Relaxed structures: GeTe

A uniaxial stress strained GeTe along [11-20]. Positive strain is tensile. The atoms and the rest of the lattice relaxed, so that the only stress is the imposed one.

GeTe (R3m), relaxed in WC (GPAW):
{"group": "R3m", "cell": {"a": 4.161, "c": 10.466}, "sites": [["Ge", "3a", 0, 0, 0.0064], ["Te", "3a", 0, 0, 0.5302]]}

GeTe (R3m), relaxed in MS0 (VASP):
{"group": "R3m", "cell": {"a": 4.171, "c": 10.442}, "sites": [["Ge", "3a", 0, 0, 0.9921], ["Te", "3a", 0, 0, 0.4713]]}

GeTe (R3m), +1% uniaxial strain along [11-20], relaxed in r2SCAN (VASP):
{"group": "Cm", "cell": {"a": 7.234, "b": 4.229, "c": 4.37, "beta": 123.06}, "sites": [["Ge", "2a", 0.4996, 0.5, 0.0012], ["Te", "2a", 0.037, 0.5, 0.6086]]}

GeTe (R3m), +1% uniaxial strain along [11-20], relaxed in WC (GPAW):
{"group": "Cm", "cell": {"a": 7.191, "b": 4.203, "c": 4.209, "beta": 124.33}, "sites": [["Ge", "2a", 0.0056, 0, 0.0193], ["Te", "2a", 0.031, 0.5, 0.5905]]}

GeTe (R3m), +1% uniaxial strain along [11-20], relaxed in MS0 (VASP):
{"group": "Cm", "cell": {"a": 7.215, "b": 4.211, "c": 4.211, "beta": 124.62}, "sites": [["Ge", "2a", 0.0077, 0, 0.0245], ["Te", "2a", 0.0289, 0.5, 0.5853]]}

GeTe (R3m), +2% uniaxial strain along [11-20], relaxed in r2SCAN (VASP):
{"group": "Cm", "cell": {"a": 7.214, "b": 4.271, "c": 4.342, "beta": 122.78}, "sites": [["Ge", "2a", 0.4991, 0.5, 0.0011], ["Te", "2a", 0.0375, 0.5, 0.6087]]}

GeTe (R3m), +2% uniaxial strain along [11-20], relaxed in PBEsol (Quantum ESPRESSO):
{"group": "Cm", "cell": {"a": 7.174, "b": 4.244, "c": 4.192, "beta": 124.06}, "sites": [["Ge", "2a", 0.0047, 0, 0.0183], ["Te", "2a", 0.0319, 0.5, 0.5915]]}

GeTe (R3m), +2% uniaxial strain along [11-20], relaxed in WC (GPAW):
{"group": "Cm", "cell": {"a": 7.175, "b": 4.244, "c": 4.185, "beta": 124.12}, "sites": [["Ge", "2a", 0.0051, 0, 0.0193], ["Te", "2a", 0.0315, 0.5, 0.5905]]}

GeTe (R3m), +2% uniaxial strain along [11-20], relaxed in MS0 (VASP):
{"group": "Cm", "cell": {"a": 7.214, "b": 4.252, "c": 4.186, "beta": 124.66}, "sites": [["Ge", "2a", 0.008, 0, 0.0266], ["Te", "2a", 0.0286, 0.5, 0.5832]]}

GeTe (R3m), +3% uniaxial strain along [11-20], relaxed in r2SCAN (VASP):
{"group": "Cm", "cell": {"a": 7.197, "b": 4.313, "c": 4.317, "beta": 122.55}, "sites": [["Ge", "2a", 0.4984, 0.5, 0.0011], ["Te", "2a", 0.0382, 0.5, 0.6087]]}

GeTe (R3m), +3% uniaxial strain along [11-20], relaxed in PBEsol (Quantum ESPRESSO):
{"group": "Cm", "cell": {"a": 7.16, "b": 4.285, "c": 4.168, "beta": 123.88}, "sites": [["Ge", "2a", 0.0043, 0, 0.0184], ["Te", "2a", 0.0323, 0.5, 0.5914]]}

GeTe (R3m), +3% uniaxial strain along [11-20], relaxed in WC (GPAW):
{"group": "Cm", "cell": {"a": 7.161, "b": 4.286, "c": 4.162, "beta": 123.94}, "sites": [["Ge", "2a", 0.0046, 0, 0.0194], ["Te", "2a", 0.032, 0.5, 0.5904]]}

GeTe (R3m), +3% uniaxial strain along [11-20], relaxed in MS0 (VASP):
{"group": "Cm", "cell": {"a": 7.193, "b": 4.294, "c": 4.176, "beta": 124.33}, "sites": [["Ge", "2a", 0.0055, 0, 0.023], ["Te", "2a", 0.0311, 0.5, 0.5868]]}

GeTe (R3m), +3% uniaxial strain along [11-20], other dimensions held, relaxed in r2SCAN (VASP):
{"group": "Cm", "cell": {"a": 7.253, "b": 4.313, "c": 4.401, "beta": 123.32}, "sites": [["Ge", "2a", 0.0002, 0, 0.9981], ["Te", "2a", 0.0364, 0.5, 0.6117]]}

GeTe (R3m), +3% uniaxial strain along [11-20], other dimensions held, relaxed in PBEsol (Quantum ESPRESSO):
{"group": "Cm", "cell": {"a": 7.206, "b": 4.285, "c": 4.242, "beta": 124.49}, "sites": [["Ge", "2a", 0.0061, 0, 0.0148], ["Te", "2a", 0.0305, 0.5, 0.595]]}

GeTe (R3m), +3% uniaxial strain along [11-20], other dimensions held, relaxed in WC (GPAW):
{"group": "Cm", "cell": {"a": 7.207, "b": 4.286, "c": 4.236, "beta": 124.55}, "sites": [["Ge", "2a", 0.0065, 0, 0.016], ["Te", "2a", 0.0301, 0.5, 0.5938]]}

GeTe (R3m), +3% uniaxial strain along [11-20], other dimensions held, relaxed in MS0 (VASP) (doubtful: this method may have relaxed the cell to another structure than the given one):
{"group": "Cm", "cell": {"a": 7.221, "b": 4.294, "c": 4.236, "beta": 124.63}, "sites": [["Ge", "2a", 0.0026, 0, 0.0423], ["Te", "2a", 0.034, 0.5, 0.5675]]}
